Crystal record: RbKAuBi (Ama2)

The starting structure is a calculated one from the Open Quantum Materials Database.

Method
Our DFT code relaxed the cell in r2SCAN, with our DFT code's soft PAW datasets, plane waves to 500 eV, Gaussian smearing of 0.02 eV. A copy was also relaxed with the hybrid HSE06 (our DFT code) and PBEsol (our DFT code).

Computing times, on virtual CPUs of a shared AMD EPYC server
Method | k-points | One run
r2SCAN (our DFT code) | 4×4×4 | 76 s on 1 CPU
PBEsol (our DFT code) | 4×4×4 | 46 s on 1 CPU
r2SCAN+D3(BJ)-ATM (our DFT code) | 4×4×4 | 40 s on 1 CPU
mBEEF (VASP) | 4×4×4 | not given
DD-r2SCANH (our DFT code) | 2×2×2 | 49 s on 1 CPU
HSE06 (our DFT code) | 3×3×3 | 49 s on 2 CPUs
One run is the wall time to compute the 8-atom cell from scratch, at fixed geometry with those k-points, plus any analysis of its bands, orbitals and charges, which differs between methods. One run of DD-r2SCANH (our DFT code) leaves out the run for its permittivity. Semilocal runs correct the energies, forces and stresses of HSE06 (our DFT code) for a coarse k-mesh, and a single run's time leaves them out.

Spin-orbit coupling is left out of the properties listed below, though the crystal holds Bi. The HSE06 k-mesh is coarse, which can put its gap about 0.05 eV off.

Properties
Property | Method and value
Band gap (eV) | r2SCAN gives 1.24, HSE06 gives 1.34, PBEsol gives 0.94
Formation energy (eV/atom) | r2SCAN gives −0.517, HSE06 gives −0.465, PBEsol gives −0.383
Volume per atom (Å³) | r2SCAN gives 37.75, HSE06 gives 38.35, PBEsol gives 36.35
Bulk modulus (GPa) | HSE06 gives 15, PBEsol gives 15
Harmonic-mean electron mass (m_e) | r2SCAN gives 0.246, HSE06 gives 0.217, PBEsol gives 0.224
Harmonic-mean hole mass (m_e) | r2SCAN gives 1.13, HSE06 gives 1.06, PBEsol gives 1.06

In r2SCAN the gap is indirect; the valence edge is mainly Bi p; the conduction edge is mainly K s, Rb s and Bi s. The hybrid DD-r2SCANH in our DFT code disagrees on the band gap, giving 1.75 eV.

Stability
At 0 K, r2SCAN finds no imaginary vibration at the zone centre, though PBEsol finds a vibration that is very soft or unstable.

Structure
The crystal is orthorhombic (Ama2). Its primitive cell in extended XYZ format, in Å:
8
Lattice="6.9516 0 0 0 3.9495 5.5002 0 -3.9495 5.5002" pbc="T T T"
K 1.738 -1.465 7.304
K 5.214 1.465 7.304
Rb 1.738 2.479 5.481
Rb 5.214 -2.479 5.481
Au 0 0 3.526
Au 3.476 0 3.526
Bi 1.738 -2.124 3.646
Bi 5.214 2.124 3.646